Relaxed structures: YSc4AlN6

Films of YSc4AlN6 with (100) faces were cut to different thicknesses. Each has the bulk's composition, and bare surfaces. Indices refer to the conventional cell of the ordered crystal (C2/m). The in-plane lattice was held at the bulk's, and all atoms relaxed.

YSc4AlN6 (C2/m), relaxed in r2SCAN+D3(BJ):
{"group": "C2/m", "cell": {"a": 10.0, "b": 4.534, "c": 6.356, "beta": 108.25}, "sites": [["Al", "2c", 0, 0, 0.5], ["N", "2b", 0, 0.5, 0], ["N", "2d", 0, 0.5, 0.5], ["N", "4i", 0.1652, 0, 0.3484], ["N", "4i", 0.1667, 0, 0.8168], ["Sc", "4i", 0.1647, 0.5, 0.8237], ["Sc", "4i", 0.1679, 0.5, 0.3387], ["Y", "2a", 0, 0, 0]]}

The (100) surface of YSc4AlN6 (C2/m), 4.7 Å film, relaxed in r2SCAN:
12
Lattice="4.5513 0 0 0 6.3769 0 0 0 16.1813" pbc="T T F"
Sc 0 0.094 6.605
N 2.276 0.188 6.602
N 2.276 3.04 6.602
Sc 0 3.134 6.605
N 0 1.614 8.091
Al 2.276 1.614 8.091
N 0 4.803 8.091
Y 2.276 4.803 8.091
Sc 0 0.094 9.576
N 2.276 0.188 9.58
N 2.276 3.04 9.58
Sc 0 3.134 9.576

The (100) surface of YSc4AlN6 (C2/m), 4.7 Å film, relaxed in PBEsol:
12
Lattice="4.5219 0 0 0 6.3402 0 0 0 16.1813" pbc="T T F"
Sc 0 0.092 6.611
N 2.261 0.183 6.601
N 2.261 3.026 6.601
Sc 0 3.118 6.611
N 0 1.605 8.091
Al 2.261 1.605 8.091
N 0 4.775 8.091
Y 2.261 4.775 8.091
Sc 0 0.092 9.571
N 2.261 0.183 9.58
N 2.261 3.026 9.58
Sc 0 3.118 9.571

The (100) surface of YSc4AlN6 (C2/m), 4.7 Å film, relaxed in r2SCAN+D3(BJ):
12
Lattice="4.534 0 0 0 6.3562 0 0 0 16.1813" pbc="T T F"
Sc 0 0.093 6.603
N 2.267 0.187 6.599
N 2.267 3.03 6.599
Sc 0 3.124 6.603
N 0 1.609 8.091
Al 2.267 1.609 8.091
N 0 4.787 8.091
Y 2.267 4.787 8.091
Sc 0 0.093 9.579
N 2.267 0.187 9.582
N 2.267 3.03 9.582
Sc 0 3.124 9.579

The (100) surface of YSc4AlN6 (C2/m), 9.5 Å film, relaxed in r2SCAN:
24
Lattice="4.5513 0 0 0 6.3769 0 0 0 20.9252" pbc="T T F"
N 2.276 6.249 6.492
N 2.276 2.801 6.641
Sc 0 2.897 6.611
Sc 0 6.197 6.554
Al 2.276 1.274 7.749
N 0 4.568 7.847
N 0 1.365 7.953
Y 2.276 4.578 7.975
N 2.276 0.103 9.64
Sc 0 0.051 9.723
Sc 0 3.148 9.763
N 2.276 3.232 9.901
N 0 4.799 11.024
Sc 2.276 1.603 11.203
Sc 2.276 4.883 11.162
N 0 1.55 11.285
N 2.276 0.289 12.972
Y 0 3.452 12.95
N 2.276 3.463 13.078
Al 0 0.379 13.176
Sc 2.276 5.133 14.314
N 0 5.229 14.284
N 0 1.782 14.433
Sc 2.276 1.834 14.371

The (100) surface of YSc4AlN6 (C2/m), 9.5 Å film, relaxed in PBEsol:
24
Lattice="4.5219 0 0 0 6.3402 0 0 0 20.9252" pbc="T T F"
N 2.261 6.317 6.547
N 2.261 2.88 6.646
Sc 0 2.972 6.634
Sc 0 6.264 6.597
Al 2.261 1.384 7.831
N 0 4.632 7.879
N 0 1.455 8.009
Y 2.261 4.634 7.999
Sc 0 0.05 9.726
N 2.261 0.093 9.678
Sc 0 3.136 9.753
N 2.261 3.202 9.863
N 0 4.783 11.062
N 0 1.551 11.248
Sc 2.261 1.594 11.199
Sc 2.261 4.849 11.172
N 2.261 0.189 12.916
Y 0 3.35 12.926
N 2.261 3.352 13.046
Al 0 0.26 13.094
Sc 2.261 1.72 14.328
Sc 2.261 5.012 14.291
N 0 5.104 14.28
N 0 1.667 14.378

The (100) surface of YSc4AlN6 (C2/m), 9.5 Å film, relaxed in r2SCAN+D3(BJ):
24
Lattice="4.534 0 0 0 6.3562 0 0 0 20.9252" pbc="T T F"
N 2.267 6.272 6.511
N 2.267 2.829 6.642
Sc 0 2.926 6.617
Sc 0 6.218 6.568
Al 2.267 1.316 7.778
N 0 4.591 7.863
N 0 1.403 7.976
Y 2.267 4.597 7.986
N 2.267 0.104 9.649
Sc 0 0.051 9.722
Sc 0 3.138 9.758
N 2.267 3.217 9.887
N 0 4.788 11.038
Sc 2.267 1.598 11.203
Sc 2.267 4.866 11.167
N 0 1.545 11.276
N 2.267 0.246 12.949
Y 0 3.407 12.939
Al 0 0.332 13.148
N 2.267 3.413 13.063
Sc 2.267 5.078 14.308
N 0 5.176 14.283
N 0 1.732 14.414
Sc 2.267 1.786 14.358

The (100) surface of YSc4AlN6 (C2/m), 14.2 Å film, relaxed in r2SCAN:
36
Lattice="4.5513 0 0 0 6.3769 0 0 0 25.6692" pbc="T T F"
N 2.276 6.369 6.512
N 2.276 2.894 6.611
Sc 0 2.997 6.602
Sc 0 6.311 6.57
Al 2.276 1.395 7.806
N 0 4.662 7.892
N 0 1.482 7.99
Y 2.276 4.668 7.975
N 2.276 0.101 9.61
Sc 0 0.044 9.689
Sc 0 3.15 9.707
N 2.276 3.208 9.804
N 0 1.52 11.232
Sc 2.276 1.591 11.22
Sc 2.276 4.846 11.235
N 0 4.897 11.213
Al 0 0.04 12.835
N 2.276 0.04 12.835
Y 0 3.228 12.835
N 2.276 3.228 12.835
Sc 2.276 1.61 14.435
N 0 4.937 14.437
Sc 2.276 4.865 14.45
N 0 1.559 14.457
N 2.276 3.248 15.865
Sc 0 0.036 15.98
Sc 0 3.306 15.963
N 2.276 6.355 16.059
Y 2.276 1.788 17.694
N 0 4.974 17.679
N 0 1.795 17.777
Al 2.276 5.061 17.863
Sc 0 0.145 19.099
Sc 0 3.459 19.068
N 2.276 3.562 19.058
N 2.276 0.087 19.157

The (100) surface of YSc4AlN6 (C2/m), 14.2 Å film, relaxed in PBEsol:
36
Lattice="4.5219 0 0 0 6.3402 0 0 0 25.6692" pbc="T T F"
Sc 0 0.068 6.635
N 2.261 0.147 6.608
N 2.261 3.001 6.621
Sc 0 3.093 6.632
Al 2.261 1.564 7.944
N 0 4.744 7.92
Y 2.261 4.749 8.006
N 0 1.592 8.062
Sc 0 0.056 9.719
N 2.261 0.092 9.69
Sc 0 3.144 9.714
N 2.261 3.154 9.745
N 0 1.526 11.246
Sc 2.261 1.585 11.245
Sc 2.261 4.821 11.235
N 0 4.863 11.213
Al 0 0.039 12.835
N 2.261 0.039 12.835
Y 0 3.209 12.835
N 2.261 3.209 12.835
Sc 2.261 1.598 14.434
Sc 2.261 4.834 14.424
N 0 4.893 14.423
N 0 1.556 14.456
N 2.261 3.265 15.924
Sc 0 0.023 15.95
Sc 0 3.275 15.955
N 2.261 6.327 15.979
N 0 4.827 17.608
N 0 1.675 17.749
Y 2.261 1.67 17.664
Al 2.261 4.855 17.725
Sc 0 0.011 19.034
Sc 0 3.326 19.037
N 2.261 3.417 19.048
N 2.261 6.272 19.061

The (100) surface of YSc4AlN6 (C2/m), 14.2 Å film, relaxed in r2SCAN+D3(BJ):
36
Lattice="4.534 0 0 0 6.3562 0 0 0 25.6692" pbc="T T F"
N 2.267 0.035 6.544
N 2.267 2.919 6.62
Sc 0 3.021 6.615
Sc 0 6.328 6.594
Al 2.267 1.439 7.849
N 0 4.678 7.912
N 0 1.514 8.02
Y 2.267 4.683 7.993
N 2.267 0.1 9.636
Sc 0 0.045 9.702
Sc 0 3.139 9.712
N 2.267 3.187 9.795
N 0 1.515 11.242
Sc 2.267 1.585 11.231
Sc 2.267 4.831 11.238
N 0 4.883 11.219
Al 0 0.039 12.835
N 2.267 0.039 12.835
Y 0 3.218 12.835
N 2.267 3.218 12.835
Sc 2.267 1.604 14.431
Sc 2.267 4.85 14.438
N 0 4.92 14.427
N 0 1.553 14.45
N 2.267 3.248 15.875
Sc 0 0.034 15.967
Sc 0 3.296 15.957
N 2.267 6.336 16.034
N 0 4.921 17.649
Y 2.267 1.752 17.676
N 0 1.757 17.757
Al 2.267 4.996 17.82
N 2.267 3.516 19.05
N 2.267 0.044 19.125
Sc 0 0.107 19.075
Sc 0 3.414 19.054
